Relaxed structures: YSc2In2N5

Films of YSc2In2N5 with (010) faces were cut to different thicknesses. Each has the bulk's composition, and bare surfaces. Indices refer to the conventional cell of the ordered crystal (Imm2). The in-plane lattice was held at the bulk's, and all atoms relaxed.

YSc2In2N5 (Imm2), relaxed in r2SCAN+rVV10:
{"group": "Imm2", "cell": {"a": 3.278, "b": 4.668, "c": 16.307}, "sites": [["In", "2a", 0, 0, 0.199], ["In", "2a", 0, 0, 0.9996], ["N", "2b", 0, 0.5, 0.0003], ["N", "2b", 0, 0.5, 0.1922], ["N", "2b", 0, 0.5, 0.4014], ["N", "2b", 0, 0.5, 0.6006], ["N", "2b", 0, 0.5, 0.8077], ["Sc", "2a", 0, 0, 0.4031], ["Sc", "2a", 0, 0, 0.5971], ["Y", "2a", 0, 0, 0.7989]]}

The (010) surface of YSc2In2N5 (Imm2), 4.6 Å film, relaxed in r2SCAN:
20
Lattice="3.2861 0 0 0 16.3424 0 0 0 15.3078" pbc="T T F"
N 0 3.145 6.333
Y 1.643 4.858 6.305
Sc 1.643 1.56 6.529
N 0 6.593 6.475
In 1.643 8.199 6.544
N 0 16.301 6.492
N 0 9.852 6.606
In 1.643 11.5 6.676
N 0 13.138 6.701
Sc 1.643 14.737 6.667
In 0 3.329 8.632
N 1.643 4.967 8.606
Sc 0 6.565 8.641
N 1.643 1.681 8.702
In 0 0.028 8.764
N 1.643 8.129 8.816
Sc 0 9.731 8.779
N 1.643 14.764 8.833
N 1.643 11.317 8.974
Y 0 13.029 9.003

The (010) surface of YSc2In2N5 (Imm2), 4.6 Å film, relaxed in LDA:
20
Lattice="3.2446 0 0 0 16.1119 0 0 0 15.3078" pbc="T T F"
N 0 3.096 6.346
Y 1.622 4.789 6.315
Sc 1.622 1.533 6.545
N 0 6.49 6.493
N 0 16.074 6.503
In 1.622 8.079 6.559
N 0 9.715 6.618
In 1.622 11.344 6.696
N 0 12.968 6.724
Sc 1.622 14.526 6.681
In 0 3.289 8.612
N 1.622 4.912 8.584
Sc 0 6.47 8.627
In 0 0.023 8.749
N 1.622 1.659 8.69
N 1.622 8.018 8.804
Sc 0 9.589 8.763
N 1.622 14.546 8.815
N 1.622 11.152 8.962
Y 0 12.845 8.993

The (010) surface of YSc2In2N5 (Imm2), 4.6 Å film, relaxed in r2SCAN+rVV10:
20
Lattice="3.2777 0 0 0 16.3111 0 0 0 15.3078" pbc="T T F"
N 0 3.138 6.333
Y 1.639 4.851 6.303
Sc 1.639 1.556 6.526
N 0 6.581 6.475
In 1.639 8.184 6.545
N 0 16.269 6.491
N 0 9.834 6.607
In 1.639 11.478 6.678
N 0 13.113 6.703
Sc 1.639 14.707 6.665
In 0 3.322 8.63
N 1.639 4.957 8.605
Sc 0 6.551 8.643
N 1.639 1.678 8.701
In 0 0.029 8.763
N 1.639 8.113 8.817
Sc 0 9.712 8.782
N 1.639 14.737 8.833
N 1.639 11.294 8.975
Y 0 13.006 9.005

The (010) surface of YSc2In2N5 (Imm2), 6.9 Å film, relaxed in r2SCAN:
30
Lattice="3.2861 0 0 0 16.3424 0 0 0 17.6157" pbc="T T F"
In 1.643 11.47 6.449
N 0 13.163 6.45
N 0 3.158 6.522
Y 1.643 4.902 6.481
N 0 6.588 6.523
In 1.643 8.198 6.5
N 0 9.843 6.492
N 0 16.317 6.531
Sc 1.643 14.726 6.566
Sc 1.643 1.576 6.658
N 1.643 1.619 8.808
In 0 3.297 8.808
N 1.643 5.047 8.808
Sc 0 6.639 8.808
N 1.643 8.197 8.808
Sc 0 9.774 8.808
N 1.643 11.297 8.808
Y 0 12.969 8.808
N 1.643 14.65 8.808
In 0 16.275 8.808
Sc 1.643 1.576 10.958
N 0 3.158 11.094
Y 1.643 4.902 11.134
N 0 6.588 11.093
In 1.643 8.198 11.115
N 0 9.843 11.124
Sc 1.643 14.726 11.05
N 0 16.317 11.085
In 1.643 11.47 11.167
N 0 13.163 11.166

The (010) surface of YSc2In2N5 (Imm2), 6.9 Å film, relaxed in LDA:
30
Lattice="3.2446 0 0 0 16.1119 0 0 0 17.6157" pbc="T T F"
Y 1.622 4.83 6.516
In 1.622 8.079 6.53
N 0 9.708 6.524
In 1.622 11.318 6.483
N 0 12.994 6.484
N 0 3.11 6.552
N 0 6.487 6.558
Sc 1.622 14.519 6.602
N 0 16.091 6.558
Sc 1.622 1.549 6.69
N 1.622 1.596 8.808
In 0 3.256 8.808
N 1.622 4.993 8.808
Sc 0 6.546 8.808
N 1.622 8.083 8.808
Sc 0 9.626 8.808
N 1.622 11.128 8.808
Y 0 12.777 8.808
N 1.622 14.429 8.808
In 0 16.041 8.808
Sc 1.622 1.549 10.926
Sc 1.622 14.519 11.014
N 0 3.11 11.064
Y 1.622 4.83 11.1
N 0 6.487 11.058
In 1.622 8.079 11.085
N 0 9.708 11.092
In 1.622 11.318 11.133
N 0 12.994 11.131
N 0 16.091 11.058

The (010) surface of YSc2In2N5 (Imm2), 6.9 Å film, relaxed in r2SCAN+rVV10:
30
Lattice="3.2777 0 0 0 16.3111 0 0 0 17.6157" pbc="T T F"
N 0 3.15 6.524
Y 1.639 4.892 6.481
N 0 6.576 6.526
In 1.639 8.183 6.505
N 0 9.824 6.495
In 1.639 11.449 6.454
N 0 13.138 6.452
N 0 16.286 6.532
Sc 1.639 14.698 6.565
Sc 1.639 1.572 6.657
N 1.639 1.617 8.808
In 0 3.292 8.808
N 1.639 5.035 8.808
Sc 0 6.625 8.808
N 1.639 8.181 8.808
Sc 0 9.755 8.808
N 1.639 11.275 8.808
Y 0 12.946 8.808
N 1.639 14.624 8.808
In 0 16.246 8.808
Sc 1.639 1.572 10.959
N 0 3.15 11.092
Y 1.639 4.892 11.135
N 0 6.576 11.09
In 1.639 8.183 11.111
N 0 9.824 11.121
Sc 1.639 14.698 11.051
N 0 16.286 11.084
In 1.639 11.449 11.161
N 0 13.138 11.163

The (010) surface of YSc2In2N5 (Imm2), 9.2 Å film, relaxed in r2SCAN:
40
Lattice="3.2861 0 0 0 16.3424 0 0 0 19.9235" pbc="T T F"
N 0 3.156 6.425
Y 1.643 4.896 6.385
N 0 6.612 6.492
In 1.643 8.218 6.514
In 1.643 11.488 6.514
N 0 13.145 6.503
N 0 16.307 6.492
Sc 1.643 1.556 6.589
N 0 9.858 6.557
Sc 1.643 14.719 6.577
In 0 3.263 8.703
N 1.643 5.036 8.68
Sc 0 6.607 8.731
N 1.643 1.625 8.756
N 1.643 8.18 8.828
Sc 0 9.774 8.849
N 1.643 14.685 8.796
In 0 16.303 8.783
N 1.643 11.313 8.89
Y 0 13.024 8.876
N 0 3.142 11.034
Y 1.643 4.853 11.047
N 0 0.008 11.096
Sc 1.643 1.603 11.075
N 0 6.514 11.127
In 1.643 8.132 11.14
N 0 9.796 11.167
In 1.643 11.434 11.221
N 0 13.207 11.243
Sc 1.643 14.778 11.192
Sc 0 6.548 13.347
Sc 0 9.727 13.335
In 0 0.047 13.41
N 1.643 1.687 13.366
In 0 3.317 13.409
N 1.643 4.974 13.42
N 1.643 8.136 13.432
N 1.643 14.783 13.432
N 1.643 11.327 13.498
Y 0 13.068 13.538

The (010) surface of YSc2In2N5 (Imm2), 9.2 Å film, relaxed in LDA:
40
Lattice="3.2446 0 0 0 16.1119 0 0 0 19.9235" pbc="T T F"
Y 1.622 4.828 6.428
N 0 3.109 6.47
N 0 6.509 6.539
N 0 16.083 6.539
Sc 1.622 1.53 6.64
In 1.622 8.099 6.556
N 0 9.723 6.601
In 1.622 11.336 6.567
N 0 12.98 6.557
Sc 1.622 14.508 6.63
In 0 3.226 8.713
N 1.622 4.983 8.693
Sc 0 6.514 8.749
N 1.622 1.604 8.78
N 1.622 8.065 8.839
N 1.622 14.465 8.818
In 0 16.068 8.797
Sc 0 9.626 8.865
N 1.622 11.145 8.899
Y 0 12.831 8.898
N 0 3.089 11.024
Y 1.622 4.775 11.025
N 0 0.009 11.084
Sc 1.622 1.57 11.058
N 0 6.409 11.106
In 1.622 8.012 11.127
N 0 9.66 11.143
In 1.622 11.282 11.21
N 0 13.039 11.23
Sc 1.622 14.57 11.174
N 1.622 1.667 13.322
Sc 0 6.452 13.294
Sc 0 9.586 13.284
In 0 0.043 13.367
In 0 3.28 13.357
N 1.622 4.924 13.366
N 1.622 8.027 13.385
N 1.622 14.565 13.385
N 1.622 11.165 13.454
Y 0 12.884 13.495

The (010) surface of YSc2In2N5 (Imm2), 9.2 Å film, relaxed in r2SCAN+rVV10:
40
Lattice="3.2777 0 0 0 16.3111 0 0 0 19.9235" pbc="T T F"
N 0 3.149 6.43
Y 1.639 4.888 6.386
N 0 6.6 6.496
In 1.639 8.204 6.519
In 1.639 11.466 6.523
N 0 13.12 6.51
N 0 16.275 6.497
Sc 1.639 1.553 6.592
N 0 9.839 6.563
Sc 1.639 14.69 6.58
In 0 3.259 8.704
N 1.639 5.026 8.681
Sc 0 6.594 8.735
N 1.639 1.623 8.76
N 1.639 8.164 8.829
N 1.639 14.657 8.802
In 0 16.273 8.785
Sc 0 9.754 8.853
N 1.639 11.29 8.891
Y 0 12.998 8.879
N 0 3.135 11.033
Y 1.639 4.842 11.044
N 0 0.008 11.095
Sc 1.639 1.598 11.07
N 0 6.502 11.122
In 1.639 8.117 11.138
N 0 9.778 11.163
In 1.639 11.415 11.22
N 0 13.181 11.242
Sc 1.639 14.749 11.188
Sc 0 6.534 13.343
Sc 0 9.709 13.332
In 0 0.048 13.404
N 1.639 1.684 13.361
In 0 3.311 13.4
N 1.639 4.965 13.413
N 1.639 8.12 13.426
N 1.639 14.755 13.427
N 1.639 11.304 13.494
Y 0 13.044 13.537
